Orthorhombic CaMg3H8 from first principles

This crystal was derived from MgH2 (P42/mnm) by replacing 25% of the Mg by Ca in an ordered pattern.

Method
PBEsol: plane-wave DFT (VASP), gave the structure
PET-OMat-S: machine-learned potential, relaxed for itself
r2SCAN: meta-GGA DFT (VASP), relaxed for itself

Computing times, on virtual CPUs of a shared server
Method | k-points | One run
PBEsol (VASP) | 6×6×6 | 2.2 min on 1 CPU
r2SCAN (VASP) | 6×6×6 | 3.2 min on 2 CPUs
PET-OMat-S | n/a | under 1 s on 1 CPU
One run is the wall time to compute the 12-atom cell from scratch, at fixed geometry with those k-points, plus any analysis of its bands, orbitals and charges, which differs between methods.

Structure
The crystal is orthorhombic (Immm). Its primitive cell in POSCAR format:
CaMg3H8
1.0
4.606 -0.1111 3.1772
-0.1111 4.606 3.1772
0.1111 -4.606 3.1772
H Ca Mg
8 1 3
Direct
0.7015 0.9738 0.2723
0.7015 0.5262 0.8246
0.8213 0.9287 0.75
0.8122 0.4378 0.25
0.2985 0.9738 0.6754
0.2985 0.5262 0.2277
0.1787 0.5713 0.75
0.1878 0.0622 0.25
0.5 0.25 0.75
0.5 0.75 0.25
0 0.9924 0.9924
0 0.5076 0.5076

Stability
At 0 K, r2SCAN finds it unstable, with imaginary vibration at the zone centre (down to 26i cm⁻¹). Its PBEsol energy of mixing from MgH2 and CaH2 in the P42/mnm structure is +13 meV/atom.

Properties
Band gap (eV): PBEsol gives 2.49, r2SCAN gives 3.29
Volume per atom (Å³): PBEsol gives 11.23, PET-OMat-S gives 11.51, r2SCAN gives 11.30
Bulk modulus (GPa): PBEsol gives 47, PET-OMat-S gives 44, r2SCAN gives 48
Shear modulus (GPa): PBEsol gives 21, PET-OMat-S gives 21, r2SCAN gives 26
Debye temperature from elasticity (K): PBEsol gives 555, PET-OMat-S gives 553, r2SCAN gives 623

In PBEsol the gap is indirect; the valence edge is mainly H s; the conduction edge is mainly Ca d and Mg p.